Trigonal KNaMnF6 from first principles

The starting structure is that of Na2TiF6 (P321), with Ti replaced by Mn, and the Na on one of its sites replaced by K.

VASP relaxed the atoms and the lattice in PBE+U, with PBE PAW potentials (F, Na_pv, K_sv, Mn_pv), a 520 eV cutoff, Gaussian smearing of 0.05 eV, U = 3.9 eV on Mn d and 3×3×4 k-points along the computed cell's own vectors. r2SCAN was run once at that geometry, with no U, from the same starting spins. The spins are collinear and spin–orbit coupling is left out, so no moment has an orbital part. An atom's moment is the part within a sphere round it, so the atoms' moments needn't add up to the cell's. In a test, such moments on V to Ni lay typically 0.2 to 0.4 μB from measured ordered moments. In a test, a search of spin orders like the one below ended with antiparallel spins for three in four known antiferromagnets, and with parallel ones for seven in eight ferromagnets.

Computing times, on virtual CPUs of a shared server
Method | k-points | Work | Runs | Total CPU time
PBE+U (VASP) | 3×3×4 | 1 cell of 27 atoms, relaxed | 4 | 2.6 h
r2SCAN (VASP) | 3×3×4 | 1 cell of 27 atoms, fixed geometry | 1 | 95 min
A total includes any relaxation, mostly from another method's geometry, and further runs for band edges, spin states, other properties or references, whose cells and meshes can differ.

The PBE+U formation energy is against the pure elements, each relaxed by the same method but with no U on Mn. It includes the fitted corrections of Wang et al. (2021) that the Materials Project uses: −0.462 eV for each F and −1.668 eV for each Mn. In a test on known compounds, such values lay typically 0.05 eV per atom from measured enthalpies, and over 0.18 in one case of ten. It doesn't show whether the crystal is stable against other compounds.

Property | Method and value
Net spin moment of the 27-atom cell | PBE+U gives 9.00 μB, r2SCAN gives 9.00 μB
Formation energy | PBE+U gives −2.883 eV/atom
Volume | PBE+U gives 16.54 Å³ per atom

In PBE+U the state given has parallel spins, and a gap at the computed k-points. Its spins started with sizes of 5 μB on Mn. The crystal was first relaxed from a start with parallel spins, and two other patterns of signs were then tried at that geometry. The first state is the one given. The nearest other had antiparallel spins that don't cancel, with a net moment of 3.00 μB for this cell, and lay within 1 meV per atom of Mn of it, above or below. So small a difference leaves the true order open. The relaxation kept the symmetry of the atoms and their starting spins. Any distortions of under 0.02 Å were then averaged out.

The crystal is trigonal, P321 (No. 150), with a = 9.461 Å, c = 5.761 Å. These and the sites are of the conventional cell, and the computed one has 27 atoms.

Element | Site | Position | Spin moment in PBE+U (μB) | Spin moment in r2SCAN (μB)
F | 6g | 0.4814, 0.2527, 0.3180 | 0.00 | 0.02
F | 6g | 0.0907, 0.1832, 0.1878 | 0.00 | 0.02
F | 6g | 0.1519, 0.5463, 0.3174 | 0.00 | 0.02
Na | 3f | 0, 0.2824, 1/2 | 0.00 | 0.00
K | 3e | 0, 0.6119, 0 | 0.00 | 0.00
Mn | 2d | 2/3, 1/3, 0.4998 | 2.97 | 2.82
Mn | 1a | 0, 0, 0 | 2.98 | 2.83